Computed properties of Y3ScAl2N6 (Pmmm)

This crystal was derived from Sc2InN3 (Pmmm; itself made from ScN by substitution) by replacing 75% of the Sc by Y in an ordered pattern, then replacing In by Al.

Method
We optimised the atoms and lattice with plane-wave r2SCAN in VASP, keeping the symmetry. For comparison we relaxed it with PBEsol (VASP) and the machine-learned potential PET-MAD-S 1.6.

Computing times, on virtual CPUs of a shared Intel Xeon server
Method | k-points | One run
r2SCAN (VASP) | 9×7×3 | not given
r2SCAN (GPAW) | 9×7×3 | 9.2 min on 8 CPUs
PBEsol (VASP) | 9×7×3 | not given
PET-MAD-S 1.6 | n/a | under 1 s on 1 CPU
One run is the wall time to compute the 12-atom cell from scratch, at fixed geometry with those k-points, plus any analysis of its bands, orbitals and charges, which differs between methods.

A machine-learned potential finds that this structure, once disturbed, distorts and gains at least 137 meV per atom.

Structure
The crystal is orthorhombic (Pmmm). Its primitive cell in extended XYZ format, in Å:
12
Lattice="-3.275 0 0 0 -4.6339 0 0 0 9.8207" pbc="T T T"
N 0 -2.317 0
N -1.638 0 1.751
N 0 -2.317 3.285
N -1.638 0 4.91
N 0 -2.317 6.536
N -1.638 0 8.07
Sc 0 0 0
Y -1.638 -2.317 1.684
Y -1.638 -2.317 4.91
Y -1.638 -2.317 8.137
Al 0 0 3.284
Al 0 0 6.537

Y has 6 N at 2.29 to 2.35 Å; Sc has 6 N at 2.32 to 2.40 Å; Al has 6 N at 2.24 to 2.32 Å.

Stability
At 0 K, PET-MAD-S 1.6 finds it unstable, with imaginary vibration at the zone centre (down to 321i cm⁻¹).

Properties
Property | r2SCAN | PBEsol | PET-MAD-S 1.6
Band gap (eV) | 0.91 | 0.40 | n/a
Formation energy (eV/atom) | −1.509 | −1.425 | −1.508
Volume per atom (Å³) | 12.42 | 12.22 | 12.39
Harmonic-mean electron mass (m_e) | n/a | 0.202 | n/a
Harmonic-mean hole mass (m_e) | 0.36 | 0.30 | n/a

In r2SCAN the gap is direct; the valence edge is mainly N p; the conduction edge is mainly Y d and Sc d.